Relaxed structures: CsHgAlF6

One point defect at a time was put into CsHgAlF6: F interstitial; Hg interstitial; H interstitial. The perfect cell has 27 atoms. Its lattice was held, and the atoms relaxed.

CsHgAlF6 (P312), relaxed in r2SCAN:
{"group": "P312", "cell": {"a": 5.653, "c": 6.224}, "sites": [["Al", "1f", "2/3", "1/3", 0.5], ["Cs", "1a", 0, 0, 0], ["F", "6l", 0.4121, 0.0631, 0.6685], ["Hg", "1d", "1/3", "2/3", 0.5]]}

A neutral F interstitial in CsHgAlF6 (P312), 27-atom cell, spin-polarized, relaxed in r2SCAN:
{"group": "R3", "cell": {"a": 9.792, "c": 18.673}, "sites": [["Al", "9b", 0.0018, 0.3344, 0.1676], ["Cs", "9b", 0.0032, 0.6612, 0.9904], ["F", "3a", 0, 0, 0.3557], ["F", "9b", 0.0699, 0.5048, 0.1089], ["F", "9b", 0.0823, 0.2442, 0.1081], ["F", "9b", 0.0871, 0.5153, 0.4496], ["F", "9b", 0.1654, 0.4454, 0.8926], ["F", "9b", 0.1693, 0.4333, 0.5595], ["F", "9b", 0.1884, 0.4527, 0.2131], ["Hg", "3a", 0, 0, 0.1598], ["Hg", "3a", 0, 0, 0.4672], ["Hg", "3a", 0, 0, 0.8328]]}

A neutral F interstitial in CsHgAlF6 (P312), 27-atom cell, spin-polarized, relaxed in PBEsol (doubtful):
{"group": "R3", "cell": {"a": 9.791, "c": 18.529}, "sites": [["Al", "9b", 0.0004, 0.3335, 0.5001], ["Cs", "9b", 0.0056, 0.6799, 0.3248], ["F", "3a", 0, 0, 0.3546], ["F", "9b", 0.0654, 0.5006, 0.1073], ["F", "9b", 0.0749, 0.2374, 0.1064], ["F", "9b", 0.0906, 0.5217, 0.45], ["F", "9b", 0.1666, 0.4438, 0.8932], ["F", "9b", 0.1705, 0.4346, 0.5607], ["F", "9b", 0.1872, 0.4495, 0.2126], ["Hg", "3a", 0, 0, 0.1624], ["Hg", "3a", 0, 0, 0.4675], ["Hg", "3a", 0, 0, 0.8348]]}

A neutral Hg interstitial in CsHgAlF6 (P312), 27-atom cell, relaxed in r2SCAN:
28
Lattice="5.6534 0 6.2244 -2.8267 4.896 6.2244 -2.8267 -4.896 6.2244" pbc="T T T"
F -0.668 -1.72 3.782
F -1.479 1.225 3.965
F 2.172 0.416 4.148
Cs -0.111 -0.271 6.274
F 0.984 -2.307 7.933
F 3.161 0.301 7.931
F 1.319 2.055 8.112
F -1.706 2.727 8.113
F -1.519 -3.01 8.308
F -2.287 0.189 8.308
Al 0.056 -3.287 9.154
Hg 2.827 -1.632 9.215
Al 2.78 1.594 9.152
Al -2.835 1.692 9.153
Hg 0.001 3.264 9.665
Hg -2.827 -1.632 9.765
F 1.671 -3.458 10.007
F 1.823 0.283 10.007
F -0.322 -1.895 10.191
F -3.852 0.668 10.19
F -1.447 1.673 10.372
F 2.104 2.808 10.37
Hg -2.829 -1.631 12.399
Cs 2.647 -4.661 12.5
Cs 0.291 0.038 12.499
F 1.507 2.006 14.156
F -2.439 0.114 14.338
F 0.981 -2.077 14.53

A neutral Hg interstitial in CsHgAlF6 (P312), 27-atom cell, relaxed in PBEsol:
28
Lattice="5.6531 0 6.1763 -2.8265 4.8957 6.1763 -2.8265 -4.8957 6.1763" pbc="T T T"
F -0.715 -1.775 3.808
F -1.438 1.309 3.967
F 2.174 0.397 4.122
Cs -0.11 -0.248 6.187
F 0.945 -2.249 7.882
F 3.24 0.311 7.889
F -1.77 2.766 8.049
F 1.312 1.975 8.056
F -1.533 -3.048 8.217
F -2.246 0.195 8.219
Al 0.041 -3.275 9.095
Hg 2.828 -1.632 9.102
Al 2.794 1.604 9.101
Al -2.835 1.673 9.096
Hg -0.002 3.267 9.521
Hg -2.826 -1.632 9.634
F 1.647 -3.386 9.986
F 1.899 0.264 9.989
F -0.41 -1.892 10.134
F -3.804 0.592 10.139
F -1.428 1.686 10.298
F 2.074 2.811 10.306
Hg -2.82 -1.638 12.286
Cs 2.669 -4.688 12.36
Cs 0.264 0.033 12.36
F 1.475 1.939 14.062
F -2.37 0.149 14.228
F 0.946 -2.036 14.403

A neutral H interstitial in CsHgAlF6 (P312), 27-atom cell, spin-polarized, relaxed in r2SCAN:
28
Lattice="5.6534 0 6.2244 -2.8267 4.896 6.2244 -2.8267 -4.896 6.2244" pbc="T T T"
H 0.087 1.2 3.166
F -0.417 -1.309 3.479
F -0.986 1.292 3.726
F 2.498 0.153 4.588
Cs 5.493 0.01 6.265
Cs -0.076 0.06 6.381
F -1.56 2.797 7.883
F 3.191 0.159 8.029
F -2.525 0.425 8.175
F 1.299 1.762 8.382
F 0.351 -1.955 8.616
F -1.771 -3.685 8.881
Al -2.815 2.027 8.936
Al 2.934 1.542 9.168
Hg 2.842 -1.732 9.294
Hg 0.117 3.281 9.486
Al -0.066 -3.266 9.739
Hg -3.118 -1.031 9.983
F -4.121 1.282 10.004
F -1.497 1.751 10.188
F 2.445 2.836 10.322
F 2.345 0.293 10.355
F 1.489 -2.905 10.625
F -1.023 -2.271 10.837
Cs 0.233 -0.052 12.501
F 1.493 2.358 13.931
F 0.94 -2.21 14.334
F -2.13 0.453 14.814

A neutral H interstitial in CsHgAlF6 (P312), 27-atom cell, spin-polarized, relaxed in PBEsol:
28
Lattice="5.6531 0 6.1763 -2.8265 4.8957 6.1763 -2.8265 -4.8957 6.1763" pbc="T T T"
H 0.032 1.208 3.182
F -0.522 -1.367 3.582
F -0.992 1.28 3.747
F 2.492 0.153 4.562
Cs 5.515 -0.001 6.177
Cs -0.034 0.01 6.342
F -1.624 2.912 7.878
F 3.229 0.172 7.95
F -2.456 0.482 8.049
F 1.32 1.796 8.233
F 0.358 -1.967 8.511
F -1.789 -3.675 8.814
Al -2.828 2.025 8.907
Al 2.926 1.557 9.079
Hg 2.811 -1.716 9.221
Hg 0.125 3.274 9.405
Al -0.083 -3.28 9.639
Hg -3.019 -1.045 9.824
F -4.075 1.16 9.948
F -1.474 1.768 10.138
F 2.409 2.848 10.235
F 2.292 0.313 10.256
F 1.499 -2.928 10.524
F -0.997 -2.246 10.761
Cs 0.244 -0.056 12.433
F 1.459 2.351 13.856
F 0.984 -2.194 14.23
F -2.149 0.43 14.662
